Relaxed structures: PdAu2Ag2Sb

Shear strain was applied to PdAu2Ag2Sb between [110] and [001]. The strain is the decrease of the right angle between them, in hundredths of a radian. Indices refer to the conventional cell of the ordered crystal (P-4m2). Only the atoms relaxed in the strained cells.

PdAu2Ag2Sb (P-4m2), +1.5% shear strain between [110] and [001], relaxed in LDA (VASP):
{"group": "C2", "cell": {"a": 5.823, "b": 5.822, "c": 7.058, "beta": 90.86}, "sites": [["Ag", "2a", 0, 0.9973, 0], ["Ag", "2b", 0, 0.4977, 0.5], ["Au", "4c", 0.2498, 0.2504, 0.2574], ["Pd", "2b", 0, 0.0024, 0.5], ["Sb", "2a", 0, 0.5017, 0]]}

PdAu2Ag2Sb (P-4m2), +3% shear strain between [110] and [001], relaxed in LDA (VASP):
{"group": "C2", "cell": {"a": 5.823, "b": 5.822, "c": 7.059, "beta": 91.72}, "sites": [["Ag", "2a", 0, 0.9947, 0], ["Ag", "2b", 0, 0.4954, 0.5], ["Au", "4c", 0.2496, 0.2509, 0.2574], ["Pd", "2b", 0, 0.0049, 0.5], ["Sb", "2a", 0, 0.5033, 0]]}

PdAu2Ag2Sb (P-4m2), +4.5% shear strain between [110] and [001], relaxed in LDA (VASP):
{"group": "C2", "cell": {"a": 5.824, "b": 5.822, "c": 7.059, "beta": 92.58}, "sites": [["Ag", "2a", 0, 0.992, 0], ["Ag", "2b", 0, 0.4932, 0.5], ["Au", "4c", 0.2493, 0.2513, 0.2574], ["Pd", "2b", 0, 0.0072, 0.5], ["Sb", "2a", 0, 0.5049, 0]]}
